Relaxed structures: Al

In pure Al, every Al atom was replaced by Si, Cu or Pd. Each began in the structure of Al, and the atoms and the lattice relaxed within its symmetry.

Si (P63/mmc), unstable to distortion according to a learned potential, relaxed in PBE (GPAW):
{"group": "P6_3/mmc", "cell": {"a": 2.699, "c": 9.201}, "sites": [["Si", "2a", 0, 0, 0], ["Si", "2c", "1/3", "2/3", 0.25]]}
